Relaxed structures: KCrS2

Films of KCrS2 with (10-10) faces were cut to different thicknesses. Each has the bulk's composition, and bare surfaces. Indices refer to the conventional cell of the ordered crystal (P-3m1). The in-plane lattice was held at the bulk's, and all atoms relaxed.

KCrS2 (P-3m1), spin-polarized, relaxed in HSE06 (VASP):
{"group": "P-3m1", "cell": {"a": 3.627, "c": 7.22}, "sites": [["Cr", "1b", 0, 0, 0.5], ["K", "1a", 0, 0, 0], ["S", "2d", "1/3", "2/3", 0.324]]}

The (10-10) surface of KCrS2 (P-3m1), 6.2 Å film, spin-polarized, relaxed in HSE06 (VASP):
8
Lattice="3.6273 0 0 0 7.2196 0 0 0 18.1778" pbc="T T F"
S 0 2.296 6.588
K 1.814 7.122 7.1
Cr 1.814 3.358 7.665
S 0 4.864 8.401
S 1.814 2.356 9.777
Cr 0 3.862 10.513
K 0 0.098 11.077
S 1.814 4.923 11.59

The (10-10) surface of KCrS2 (P-3m1), 6.2 Å film, spin-polarized, relaxed in PBEsol (GPAW):
8
Lattice="3.5873 0 0 0 7.106 0 0 0 18.1778" pbc="T T F"
S 0 2.423 6.618
K 1.794 0.003 7.134
Cr 1.794 3.395 7.719
S 0 4.881 8.453
S 1.794 2.224 9.725
Cr 0 3.711 10.459
K 0 7.103 11.044
S 1.794 4.683 11.56

The (10-10) surface of KCrS2 (P-3m1), 6.2 Å film, spin-polarized, relaxed in r2SCAN (VASP):
8
Lattice="3.6288 0 0 0 7.2141 0 0 0 18.1778" pbc="T T F"
S 0 2.369 6.578
K 1.814 7.176 7.137
Cr 1.814 3.411 7.666
S 0 4.909 8.446
S 1.814 2.306 9.732
Cr 0 3.803 10.512
K 0 0.038 11.041
S 1.814 4.845 11.6

The (10-10) surface of KCrS2 (P-3m1), 9.3 Å film, spin-polarized, relaxed in HSE06 (VASP):
12
Lattice="3.6273 0 0 0 7.2196 0 0 0 21.2844" pbc="T T F"
S 0 2.267 6.602
K 1.814 7.048 6.922
Cr 1.814 3.347 7.684
S 0 4.824 8.478
S 1.814 2.284 9.724
K 0 0 10.642
Cr 0 3.61 10.642
S 1.814 4.935 11.56
S 0 2.395 12.806
Cr 1.814 3.873 13.601
K 1.814 0.172 14.362
S 0 4.953 14.682

The (10-10) surface of KCrS2 (P-3m1), 9.3 Å film, spin-polarized, relaxed in PBEsol (GPAW):
12
Lattice="3.5873 0 0 0 7.106 0 0 0 21.2844" pbc="T T F"
S 0 2.279 6.66
K 1.794 6.96 6.997
Cr 1.794 3.33 7.712
S 0 4.777 8.522
S 1.794 2.264 9.722
K 0 0 10.642
Cr 0 3.553 10.642
S 1.794 4.842 11.562
S 0 2.329 12.763
Cr 1.794 3.776 13.572
K 1.794 0.146 14.287
S 0 4.827 14.624

The (10-10) surface of KCrS2 (P-3m1), 9.3 Å film, spin-polarized, relaxed in r2SCAN (VASP):
12
Lattice="3.6288 0 0 0 7.2141 0 0 0 21.2844" pbc="T T F"
S 0 2.315 6.597
K 1.814 7.08 6.952
Cr 1.814 3.384 7.681
S 0 4.861 8.493
S 1.814 2.288 9.704
K 0 0 10.642
Cr 0 3.607 10.642
S 1.814 4.926 11.58
S 0 2.353 12.791
Cr 1.814 3.831 13.604
K 1.814 0.134 14.332
S 0 4.9 14.688

The (10-10) surface of KCrS2 (P-3m1), 12.4 Å film, spin-polarized, relaxed in HSE06 (VASP):
16
Lattice="3.6273 0 0 0 7.2196 0 0 0 24.3911" pbc="T T F"
S 0 2.123 6.646
K 1.814 6.9 6.788
Cr 1.814 3.245 7.694
S 0 4.747 8.428
S 1.814 2.261 9.765
K 0 7.125 10.453
Cr 0 3.584 10.671
S 1.814 4.888 11.66
S 0 2.332 12.731
Cr 1.814 3.635 13.72
K 1.814 0.095 13.938
S 0 4.958 14.626
S 1.814 2.473 15.963
Cr 0 3.974 16.697
K 0 0.32 17.603
S 1.814 5.097 17.746

The (10-10) surface of KCrS2 (P-3m1), 12.4 Å film, spin-polarized, relaxed in PBEsol (GPAW):
16
Lattice="3.5873 0 0 0 7.106 0 0 0 24.3911" pbc="T T F"
S 0 2.07 6.743
K 1.794 6.747 6.851
Cr 1.794 3.178 7.745
S 0 4.667 8.474
S 1.794 2.236 9.804
K 0 7.014 10.47
Cr 0 3.527 10.684
S 1.794 4.811 11.669
S 0 2.294 12.722
Cr 1.794 3.579 13.707
K 1.794 0.092 13.922
S 0 4.87 14.587
S 1.794 2.439 15.917
Cr 0 3.928 16.646
K 0 0.359 17.54
S 1.794 5.036 17.649

The (10-10) surface of KCrS2 (P-3m1), 12.4 Å film, spin-polarized, relaxed in r2SCAN (VASP):
16
Lattice="3.6288 0 0 0 7.2141 0 0 0 24.3911" pbc="T T F"
S 0 2.146 6.646
K 1.814 6.906 6.806
Cr 1.814 3.265 7.691
S 0 4.774 8.435
S 1.814 2.267 9.754
K 0 7.13 10.466
Cr 0 3.587 10.667
S 1.814 4.892 11.666
S 0 2.322 12.725
Cr 1.814 3.627 13.724
K 1.814 0.084 13.925
S 0 4.947 14.637
S 1.814 2.44 15.956
Cr 0 3.949 16.7
K 0 0.308 17.585
S 1.814 5.068 17.745
